Na2SnZrSe3S (Pm)

This crystal was built from Na2SnZrSe4 (P2/m) by replacing 25% of the Se by S in an ordered pattern.

Method
Structure relaxed by r2SCAN in our DFT code. Relaxed separately: the hybrid HSE06 (our DFT code), PBEsol (our DFT code) and the machine-learned potential SevenNet-l3i5.

Computing times, on virtual CPUs of a shared AMD EPYC server
Method | k-points | One run
r2SCAN (our DFT code) | 4×6×4 | 79 s on 1 CPU
PBEsol (our DFT code) | 4×6×4 | 45 s on 1 CPU
rSCAN (GPAW) | 4×6×4 | not given
HSE06 (our DFT code) | 3×4×3 | 88 s on 1 CPU
SevenNet-l3i5 | n/a | under 1 s on 1 CPU
One run is the wall time to compute the 8-atom cell from scratch, at fixed geometry with those k-points, plus any analysis of its bands, orbitals and charges, which differs between methods. Semilocal runs correct the energies, forces and stresses of HSE06 (our DFT code) for a coarse k-mesh, and a single run's time leaves them out.

The formation energy's elemental references include the S8 molecule. The HSE06 k-mesh is coarse, which can put its gap about 0.1 eV off.

Structure
The crystal is monoclinic, Pm (No. 6), with a = 7.109 Å, b = 3.980 Å, c = 7.183 Å, β = 107.6°. Its sites are Na 1a (0.001, 0, 0.992), 1b (0.009, 1/2, 0.508); S 1a (0.292, 0, 0.788); Se 1a (0.720, 0, 0.225), 1b (0.262, 1/2, 0.229), 1b (0.728, 1/2, 0.762); Zr 1b (0.490, 1/2, 0.996); Sn 1a (0.499, 0, 0.500). Zr has 2 S at 2.63 and 4 Se at 2.66 to 2.78 Å; Sn has 1 S at 2.88 and 5 Se at 2.87 to 2.93 Å.

Stability
At 0 K, r2SCAN finds no imaginary vibration at the zone centre.

Properties
Property | r2SCAN | HSE06 | PBEsol | SevenNet-l3i5
Band gap (eV) | 0.00 | 0.31 | 0.00 | n/a
Formation energy (eV/atom) | −1.277 | −1.209 | −1.109 | −1.080
Volume per atom (Å³) | 24.22 | 24.33 | 23.57 | 25.20
Bulk modulus (GPa) | n/a | n/a | 40 | 34
Harmonic-mean electron mass (m_e) | n/a | 0.641 | n/a | n/a
Harmonic-mean hole mass (m_e) | n/a | 0.30 | n/a | n/a
Shear modulus (GPa) | n/a | n/a | 26 | 16

It has no band gap in r2SCAN.